Cubic Ba2NbMoO6 from first principles

The starting structure is a calculated one from the Alexandria database (agm002299344).

Method
The geometry is from PBEsol (Quantum ESPRESSO, 80 Ry cutoff) under symmetry constraints. Values from the machine-learned potential MACE-MPA-0 and r2SCAN (VASP) follow a separate relaxation.

Computing times, on virtual CPUs of a shared AMD EPYC server
Method | k-points | One run
PBEsol (Quantum ESPRESSO) | 7×7×7 | 2.2 min on 8 CPUs
r2SCAN (VASP) | 7×7×7 | not given
MACE-MPA-0 | n/a | 1.3 s on 1 CPU
One run is the wall time to compute the 10-atom cell from scratch, at fixed geometry with those k-points, plus any analysis of its bands, orbitals and charges, which differs between methods.

PBEsol often misses the gap of magnetic compounds like this one. The density of states is a broadened average over interpolated bands, and can be 20% or more from the value at the Fermi level itself. Bulk Ba2NbMoO6 was computed with parallel spins. At its relaxed geometry under PBEsol, one antiparallel start ends about 35 meV per magnetic atom lower, so the moment, gap and stability given are not the ground state's.

Properties
Property | Method and value
Formation energy (eV/atom) | PBEsol gives −2.733
Spin moment per atom (μB) | PBEsol gives 0.04, r2SCAN gives 0.29
Volume per atom (Å³) | PBEsol gives 13.22, MACE-MPA-0 gives 14.55
Bulk modulus (GPa) | MACE-MPA-0 gives 144
Density of states at E_F (states/eV per atom) | PBEsol gives 0.38, r2SCAN gives 0.14

It has no band gap in PBEsol, and the states at the Fermi level are mainly Mo d. The hybrid HSE06 in the program VASP has no result, as it failed a test of convergence. PBEsol+DMFT in the program w2dynamics has no result, as its moments came out too far above those with which the cell was relaxed.

Stability
At 0 K, r2SCAN finds no imaginary vibration at the zone centre.

Structure
{"space_group": "Fm-3m (No. 225)", "abc_angstrom": [8.087, 8.087, 8.087], "angles": [90, 90, 90], "sites": [["O", "24e", 0, 0, 0.2505], ["Nb", "4a", 0, 0, 0], ["Mo", "4b", 0, 0, 0.5], ["Ba", "8c", 0.25, 0.25, 0.25]]}